Relaxed structures: CaPb4S5

In CaPb4S5, one Pb atom in 12 was replaced by Al, Ga or Sb. All runs used one cell of 30 atoms, in which the atoms and the lattice relaxed.

CaPb4S5 (I4/m), relaxed in r2SCAN (our DFT code):
{"group": "I4/m", "cell": {"a": 9.373, "c": 5.93}, "sites": [["Ca", "2a", 0, 0, 0], ["Pb", "8h", 0.1023, 0.7013, 0.5], ["S", "2b", 0, 0, 0.5], ["S", "8h", 0.0991, 0.7116, 0]]}

CaPb4S5 (I4/m), relaxed in vdW-DF2 (VASP):
{"group": "I4/m", "cell": {"a": 9.649, "c": 6.108}, "sites": [["Ca", "2a", 0, 0, 0], ["Pb", "8h", 0.1018, 0.2984, 0.5], ["S", "2b", 0, 0, 0.5], ["S", "8h", 0.098, 0.2858, 0]]}

CaPb4S5 (I4/m), relaxed in LDA (CP2K):
{"group": "I4/m", "cell": {"a": 9.133, "c": 5.777}, "sites": [["Ca", "2a", 0, 0, 0], ["Pb", "8h", 0.1008, 0.7006, 0.5], ["S", "2b", 0, 0, 0.5], ["S", "8h", 0.0986, 0.7088, 0]]}

Al substituting for Pb in CaPb4S5 (I4/m), 1 in 12, relaxed in r2SCAN (our DFT code):
30
Lattice="-0.065 9.3231 0 9.3128 -0.0651 0 -4.6239 -4.629 -8.8301" pbc="T T T"
S -0.927 -2.716 -6.408
S 2.688 -0.964 -5.898
Ca -0.013 -0.048 -5.905
S -2.685 0.923 -5.912
Pb 3.707 1.831 -5.938
S 0.928 2.643 -5.91
Pb -1.884 3.801 -5.915
S 4.626 4.602 -5.881
Pb 1.804 5.598 -5.921
Pb 5.621 -1.898 -5.85
Pb 0.932 2.796 -2.98
Pb 2.805 -0.893 -2.915
S 0.002 -0.027 -2.949
Pb 6.493 0.904 -2.909
S 7.312 3.665 -2.932
Ca 4.61 4.581 -2.925
S 1.939 5.552 -2.918
Pb -0.982 6.525 -2.892
S 5.552 7.272 -2.92
S 3.697 1.913 -2.422
Ca 0.054 0.018 0
S 6.689 0.777 0
Al 3.342 1.998 0
S 1.116 2.755 0
Pb 7.262 3.608 0
S 4.518 4.172 0
Pb 1.884 5.576 0
S 8.419 6.562 0
Pb 5.529 7.516 0
S 2.818 8.91 0

Al substituting for Pb in CaPb4S5 (I4/m), 1 in 12, relaxed in PBEsol (our DFT code):
30
Lattice="-0.0538 9.2072 0 9.1916 -0.0539 0 -4.5689 -4.5767 -8.7271" pbc="T T T"
S -0.905 -2.683 -6.299
Pb 1.781 5.515 -5.853
Pb 5.537 -1.873 -5.795
S 2.667 -0.937 -5.828
Ca -0.01 -0.04 -5.832
S -2.663 0.919 -5.84
Pb 3.671 1.808 -5.836
S 0.907 2.627 -5.835
Pb -1.852 3.74 -5.841
S 4.565 4.561 -5.814
Pb 2.771 -0.89 -2.886
S -0.004 -0.016 -2.913
Pb 6.403 0.885 -2.874
Pb 0.914 2.758 -2.932
S 7.236 3.64 -2.899
Ca 4.559 4.536 -2.895
S 1.906 5.495 -2.887
Pb -0.952 6.438 -2.891
S 5.476 7.203 -2.892
S 3.664 1.894 -2.428
Ca 0.029 0.018 0
S 6.544 0.78 0
Al 3.351 1.961 0
S 1.101 2.718 0
Pb 7.221 3.579 0
S 4.475 4.152 0
Pb 1.878 5.543 0
S 8.304 6.475 0
Pb 5.451 7.38 0
S 2.786 8.771 0

Al substituting for Pb in CaPb4S5 (I4/m), 1 in 12, relaxed in vdW-DF2 (VASP):
30
Lattice="-0.0775 9.6089 0 9.6035 -0.0775 0 -4.763 -4.7657 -9.0832" pbc="T T T"
S -0.949 -2.785 -6.561
S 2.75 -0.982 -6.06
Ca -0.019 -0.054 -6.077
S -2.746 0.938 -6.073
Pb 3.817 1.899 -6.098
S 0.943 2.69 -6.077
Pb -1.96 3.917 -6.079
Pb 1.847 5.777 -6.101
Pb 5.782 -1.96 -6.011
S 4.772 4.73 -6.037
Pb 0.941 2.883 -3.072
Pb 2.88 -0.926 -3.004
S 0.009 -0.036 -3.046
Pb 6.688 0.933 -2.982
S 7.513 3.784 -3.023
Ca 4.744 4.712 -3.006
S 2.017 5.703 -3.01
Pb -1.023 6.742 -2.985
S 5.706 7.455 -3.006
S 3.814 1.981 -2.522
Ca 0.075 0.002 0
S 6.989 0.791 0
Al 3.415 2.071 0
S 1.146 2.785 0
Pb 7.481 3.731 0
S 4.643 4.287 0
Pb 1.93 5.755 0
S 8.707 6.778 0
Pb 5.683 7.757 0
S 2.902 9.192 0

Al substituting for Pb in CaPb4S5 (I4/m), 1 in 12, relaxed in HSE06 (our DFT code):
30
Lattice="-0.0755 9.3322 0 9.3049 -0.0756 0 -4.6147 -4.6283 -8.8198" pbc="T T T"
S -0.929 -2.719 -6.402
S 2.687 -0.965 -5.89
Ca -0.014 -0.048 -5.898
S -2.684 0.927 -5.903
Pb 3.688 1.831 -5.943
S 0.93 2.648 -5.901
Pb -1.892 3.8 -5.915
S 4.619 4.6 -5.878
Pb 1.805 5.612 -5.91
Pb 5.632 -1.907 -5.846
Pb 0.941 2.796 -2.974
Pb 2.799 -0.904 -2.905
S 0.004 -0.028 -2.942
Pb 6.495 0.908 -2.91
S 7.301 3.663 -2.93
Ca 4.601 4.581 -2.922
S 1.931 5.555 -2.917
Pb -1.002 6.535 -2.877
S 5.545 7.277 -2.919
S 3.686 1.909 -2.417
Ca 0.055 0.014 0
S 6.686 0.768 0
Al 3.335 1.996 0
S 1.115 2.76 0
Pb 7.243 3.591 0
S 4.508 4.162 0
Pb 1.872 5.554 0
S 8.39 6.555 0
Pb 5.522 7.534 0
S 2.809 8.93 0

Al substituting for Pb in CaPb4S5 (I4/m), 1 in 12, relaxed in LDA (CP2K):
30
Lattice="-0.051 9.0906 0 9.0585 -0.0512 0 -4.5038 -4.5197 -8.6044" pbc="T T T"
S -0.887 -2.664 -6.174
S -2.637 0.907 -5.757
Pb -1.829 3.688 -5.759
Pb 1.754 5.45 -5.765
Pb 5.454 -1.839 -5.719
S 2.645 -0.924 -5.746
Ca -0.007 -0.035 -5.746
Pb 3.613 1.794 -5.743
S 0.896 2.612 -5.75
S 4.502 4.508 -5.736
S -0.002 -0.011 -2.868
Pb 0.899 2.732 -2.886
S 7.149 3.596 -2.859
Ca 4.497 4.485 -2.858
Pb -0.942 6.365 -2.861
S 5.4 7.131 -2.854
Pb 2.726 -0.883 -2.846
Pb 6.308 0.879 -2.839
S 1.867 5.427 -2.847
S 3.617 1.855 -2.431
Ca 0.006 0.023 0
S 6.387 0.783 0
Al 3.36 1.91 0
S 1.109 2.674 0
Pb 7.14 3.542 0
S 4.433 4.101 0
Pb 1.84 5.475 0
S 8.176 6.383 0
Pb 5.35 7.276 0
S 2.747 8.635 0

Ga substituting for Pb in CaPb4S5 (I4/m), 1 in 12, relaxed in r2SCAN (our DFT code):
30
Lattice="-0.0374 9.3644 0 9.3344 -0.0376 0 -4.6485 -4.6634 -8.8053" pbc="T T T"
S -0.923 -2.722 -6.17
Pb 5.631 -1.886 -5.877
S 2.698 -0.95 -5.881
Ca -0.005 -0.024 -5.876
S -2.696 0.925 -5.867
S 0.938 2.673 -5.876
Pb -1.888 3.768 -5.907
S 4.657 4.633 -5.864
Pb 1.832 5.643 -5.916
Pb 3.704 1.873 -5.844
Pb -0.982 6.574 -2.961
Pb 2.798 -0.933 -2.898
S 0.009 -0.03 -2.941
Pb 6.518 0.942 -2.889
Pb 0.946 2.815 -2.929
S 7.346 3.714 -2.925
Ca 4.643 4.639 -2.929
S 1.953 5.588 -2.938
S 5.587 7.336 -2.929
S 3.726 1.942 -2.636
S 6.708 0.828 0
Ga 3.485 2.234 0
S 1.064 2.652 0
Pb 7.384 3.657 0
S 4.607 4.465 0
Pb 1.846 5.707 0
S 8.404 6.588 0
Pb 5.562 7.557 0
S 2.718 8.43 0
Ca 0.014 9.332 0

Ga substituting for Pb in CaPb4S5 (I4/m), 1 in 12, relaxed in PBEsol (our DFT code):
30
Lattice="-0.0246 9.2008 0 9.2228 -0.0246 0 -4.5991 -4.5881 -8.7139" pbc="T T T"
S -0.913 -2.684 -6.05
Pb 1.814 5.522 -5.853
Pb 5.551 -1.851 -5.811
S 2.675 -0.914 -5.816
Ca -0.007 -0.026 -5.824
S -2.675 0.91 -5.815
Pb 3.681 1.834 -5.774
S 0.916 2.643 -5.815
Pb -1.855 3.709 -5.83
S 4.601 4.578 -5.807
Pb 2.769 -0.904 -2.884
S 0.002 -0.01 -2.907
Pb 6.438 0.91 -2.861
Pb 0.928 2.762 -2.903
S 7.274 3.674 -2.898
Ca 4.592 4.562 -2.89
S 1.924 5.498 -2.898
Pb -0.943 6.447 -2.94
S 5.515 7.231 -2.899
S 3.686 1.904 -2.664
S 6.572 0.825 0
Ga 3.443 1.967 0
S 1.041 2.675 0
Pb 7.307 3.609 0
S 4.55 4.361 0
Pb 1.878 5.583 0
S 8.33 6.487 0
Pb 5.503 7.358 0
S 2.762 8.516 0
Ca 0 9.197 0

Ga substituting for Pb in CaPb4S5 (I4/m), 1 in 12, relaxed in vdW-DF2 (VASP):
30
Lattice="-0.0267 9.6361 0 9.6273 -0.0269 0 -4.8003 -4.8046 -9.0957" pbc="T T T"
S -0.941 -2.778 -6.19
Pb 5.796 -1.938 -6.064
S 2.758 -0.962 -6.07
Ca -0.004 -0.019 -6.063
S -2.756 0.934 -6.057
S 0.95 2.729 -6.07
Pb -1.946 3.876 -6.09
S 4.811 4.778 -6.057
Pb 1.906 5.805 -6.103
Pb 3.826 1.938 -6.039
Pb -1.001 6.769 -3.056
Pb 2.881 -0.955 -3.006
S 0.011 -0.027 -3.039
Pb 6.733 0.973 -2.993
Pb 0.969 2.894 -3.031
S 7.558 3.843 -3.026
Ca 4.796 4.785 -3.033
S 2.044 5.739 -3.039
S 5.75 7.534 -3.026
S 3.86 2.027 -2.906
S 6.952 0.861 0
Ga 3.631 2.225 0
S 1.044 2.711 0
Pb 7.627 3.796 0
S 4.781 4.662 0
Pb 1.913 5.854 0
S 8.686 6.815 0
Pb 5.741 7.776 0
S 2.784 8.675 0
Ca 0.02 9.604 0

Ga substituting for Pb in CaPb4S5 (I4/m), 1 in 12, relaxed in LDA (CP2K):
30
Lattice="-0.0177 9.0718 0 9.0935 -0.0177 0 -4.5379 -4.5271 -8.5925" pbc="T T T"
S -0.898 -2.662 -5.953
Pb 1.789 5.445 -5.765
Pb 5.468 -1.816 -5.734
S 2.653 -0.901 -5.735
Ca -0.005 -0.022 -5.74
S -2.652 0.895 -5.736
Pb 3.629 1.812 -5.69
S 0.905 2.624 -5.733
Pb -1.827 3.656 -5.748
S 4.54 4.519 -5.727
S 0.002 -0.008 -2.865
Pb 0.912 2.729 -2.858
S 7.191 3.626 -2.857
Ca 4.533 4.505 -2.853
S 1.886 5.422 -2.857
Pb -0.926 6.357 -2.902
S 5.443 7.151 -2.859
Pb 2.728 -0.889 -2.845
Pb 6.345 0.901 -2.828
S 3.639 1.865 -2.639
Ca 0.009 0.004 0
S 6.427 0.83 0
Ga 3.447 1.913 0
S 1.039 2.645 0
Pb 7.224 3.572 0
S 4.497 4.295 0
Pb 1.849 5.504 0
S 8.215 6.391 0
Pb 5.421 7.255 0
S 2.737 8.395 0

Sb substituting for Pb in CaPb4S5 (I4/m), 1 in 12, relaxed in r2SCAN (our DFT code):
30
Lattice="-0.0711 9.4044 0 9.3264 -0.0711 0 -4.6277 -4.6667 -8.8778" pbc="T T T"
S -0.932 -2.703 -6.044
Pb 5.618 -1.916 -5.869
S 2.679 -0.955 -5.928
Ca -0.014 -0.007 -5.907
S -2.7 0.957 -5.921
Pb 3.692 1.868 -5.914
S 0.912 2.687 -5.922
Pb -1.914 3.765 -5.912
S 4.625 4.66 -5.916
Pb 1.829 5.657 -5.934
Pb 2.785 -0.973 -2.966
S -0.002 -0.006 -2.962
Pb 0.919 2.822 -3.009
Ca 4.614 4.66 -2.971
S 1.927 5.624 -2.957
Pb -1.006 6.606 -2.963
S 5.539 7.354 -2.955
Pb 6.528 0.919 -2.944
S 7.307 3.711 -2.95
S 3.696 1.964 -2.834
S 6.669 0.832 0
Sb 3.593 1.942 0
S 1.16 2.646 0
Pb 7.357 3.676 0
S 4.612 4.491 0
Pb 1.811 5.726 0
S 8.361 6.621 0
Pb 5.563 7.527 0
S 2.671 8.53 0
Ca -0.045 9.385 0

Sb substituting for Pb in CaPb4S5 (I4/m), 1 in 12, relaxed in PBEsol (our DFT code):
30
Lattice="-0.0607 9.2794 0 9.2013 -0.0608 0 -4.5703 -4.6093 -8.7774" pbc="T T T"
S -0.906 -2.683 -5.981
S 2.661 -0.935 -5.86
S -2.672 0.938 -5.859
S 0.893 2.664 -5.856
S 4.566 4.608 -5.853
Pb 1.802 5.56 -5.859
Pb 5.527 -1.889 -5.82
Ca -0.007 -0.006 -5.845
Pb 3.659 1.838 -5.843
Pb -1.876 3.718 -5.842
Pb 0.896 2.781 -2.957
Pb 2.755 -0.952 -2.935
S -0.004 -0.002 -2.924
Pb 6.433 0.89 -2.919
S 7.232 3.675 -2.918
Ca 4.563 4.603 -2.932
S 1.898 5.547 -2.919
Pb -0.972 6.508 -2.934
S 5.464 7.273 -2.921
S 3.665 1.927 -2.797
Ca 9.199 -0.059 0
S 6.495 0.843 0
Sb 3.588 1.872 0
S 1.101 2.654 0
Pb 7.302 3.639 0
S 4.569 4.473 0
Pb 1.813 5.619 0
S 8.261 6.539 0
Pb 5.475 7.382 0
S 2.656 8.493 0

Sb substituting for Pb in CaPb4S5 (I4/m), 1 in 12, relaxed in vdW-DF2 (VASP):
30
Lattice="-0.05 9.6806 0 9.6245 -0.05 0 -4.7872 -4.8153 -9.1528" pbc="T T T"
S -0.95 -2.766 -6.212
S 2.746 -0.969 -6.109
Ca -0.012 -0.01 -6.081
S -2.757 0.96 -6.1
Pb 3.818 1.938 -6.101
S 0.935 2.738 -6.107
Pb -1.968 3.875 -6.1
S 4.789 4.803 -6.096
Pb 1.907 5.83 -6.12
Pb 5.785 -1.957 -6.048
Pb 2.87 -0.99 -3.052
S 0.002 -0.012 -3.057
Pb 0.948 2.909 -3.105
Ca 4.776 4.805 -3.072
S 2.03 5.775 -3.053
Pb -1.019 6.803 -3.052
Pb 6.744 0.965 -3.033
S 7.533 3.846 -3.043
S 5.722 7.553 -3.046
S 3.838 2.049 -2.941
S 6.926 0.875 0
Sb 3.701 2.043 0
S 1.164 2.691 0
Pb 7.603 3.827 0
S 4.764 4.648 0
Pb 1.879 5.895 0
S 8.656 6.859 0
Pb 5.753 7.783 0
S 2.745 8.751 0
Ca -0.022 9.652 0

Sb substituting for Pb in CaPb4S5 (I4/m), 1 in 12, relaxed in HSE06 (our DFT code):
30
Lattice="-0.0689 9.399 0 9.331 -0.0689 0 -4.631 -4.6651 -8.8613" pbc="T T T"
S -0.936 -2.702 -6.052
Pb 5.635 -1.913 -5.859
S 2.679 -0.951 -5.918
Ca -0.014 -0.006 -5.893
S -2.703 0.955 -5.908
Pb 3.68 1.87 -5.906
S 0.916 2.692 -5.911
Pb -1.921 3.756 -5.907
S 4.628 4.657 -5.906
Pb 1.84 5.667 -5.919
Pb 2.779 -0.978 -2.955
S -0.003 -0.008 -2.955
Pb 0.935 2.821 -3.003
Ca 4.617 4.659 -2.969
S 1.928 5.62 -2.953
Pb -1.02 6.604 -2.955
S 5.547 7.357 -2.951
Pb 6.54 0.933 -2.942
S 7.31 3.714 -2.943
S 3.695 1.963 -2.81
S 6.67 0.825 0
Sb 3.599 1.961 0
S 1.172 2.646 0
Pb 7.358 3.669 0
S 4.603 4.454 0
Pb 1.819 5.734 0
S 8.362 6.603 0
Pb 5.576 7.547 0
S 2.67 8.51 0
Ca -0.04 9.376 0

Sb substituting for Pb in CaPb4S5 (I4/m), 1 in 12, relaxed in LDA (CP2K):
30
Lattice="-0.0488 9.1527 0 9.0851 -0.049 0 -4.5181 -4.5519 -8.6636" pbc="T T T"
S -0.893 -2.662 -5.87
S 2.645 -0.921 -5.784
Ca -0.004 -0.003 -5.768
S -2.649 0.923 -5.783
Pb 3.615 1.817 -5.767
S 0.887 2.647 -5.78
Pb -1.847 3.663 -5.765
S 4.517 4.552 -5.778
Pb 1.787 5.486 -5.776
Pb 5.456 -1.856 -5.747
Pb 2.72 -0.937 -2.898
S -0.002 0 -2.885
Pb 6.354 0.885 -2.887
Pb 0.889 2.745 -2.917
S 7.163 3.631 -2.88
Ca 4.514 4.549 -2.896
S 1.869 5.475 -2.881
Pb -0.952 6.418 -2.896
S 5.405 7.199 -2.884
S 3.625 1.89 -2.793
Ca 9.078 -0.046 0
S 6.393 0.844 0
Sb 3.562 1.84 0
S 1.051 2.636 0
Pb 7.223 3.609 0
S 4.525 4.443 0
Pb 1.785 5.533 0
S 8.162 6.443 0
Pb 5.414 7.288 0
S 2.636 8.346 0
